Relaxed structures: RhCo3

A uniaxial stress strained RhCo3 along [001]. Positive strain is tensile. Indices refer to the conventional cell of the ordered crystal (Pmm2). On the hexagonal axes of the simpler crystal in which Co and Rh aren't told apart, [001] is of the type <10-10>. The atoms and the rest of the lattice relaxed, so that the only stress is the imposed one.

RhCo3 (Pmm2), -3% uniaxial strain along [001], spin-polarized, relaxed in PBE (VASP):
{"group": "Pmm2", "cell": {"a": 2.631, "b": 4.146, "c": 4.296}, "sites": [["Co", "1b", 0, 0.5, 0.1812], ["Co", "1c", 0.5, 0, 0.3272], ["Co", "1d", 0.5, 0.5, 0.6652], ["Rh", "1a", 0, 0, 0.8263]]}

RhCo3 (Pmm2), -1.5% uniaxial strain along [001], spin-polarized, relaxed in PBE (VASP):
{"group": "Pmm2", "cell": {"a": 2.613, "b": 4.134, "c": 4.362}, "sites": [["Co", "1b", 0, 0.5, 0.1796], ["Co", "1c", 0.5, 0, 0.3295], ["Co", "1d", 0.5, 0.5, 0.6622], ["Rh", "1a", 0, 0, 0.8287]]}

RhCo3 (Pmm2), +1.5% uniaxial strain along [001], spin-polarized, relaxed in PBE (VASP):
{"group": "Pmm2", "cell": {"a": 2.585, "b": 4.106, "c": 4.495}, "sites": [["Co", "1b", 0, 0.5, 0.1773], ["Co", "1c", 0.5, 0, 0.3332], ["Co", "1d", 0.5, 0.5, 0.6567], ["Rh", "1a", 0, 0, 0.8328]]}

RhCo3 (Pmm2), +3% uniaxial strain along [001], spin-polarized, relaxed in PBE (VASP):
{"group": "Pmm2", "cell": {"a": 2.574, "b": 4.09, "c": 4.561}, "sites": [["Co", "1b", 0, 0.5, 0.1765], ["Co", "1c", 0.5, 0, 0.3349], ["Co", "1d", 0.5, 0.5, 0.6539], ["Rh", "1a", 0, 0, 0.8348]]}

RhCo3 (Pmm2), +3% uniaxial strain along [001], other dimensions held, spin-polarized, relaxed in PBE (VASP):
{"group": "Pmm2", "cell": {"a": 2.599, "b": 4.12, "c": 4.561}, "sites": [["Co", "1b", 0, 0.5, 0.177], ["Co", "1c", 0.5, 0, 0.3342], ["Co", "1d", 0.5, 0.5, 0.6549], ["Rh", "1a", 0, 0, 0.8339]]}
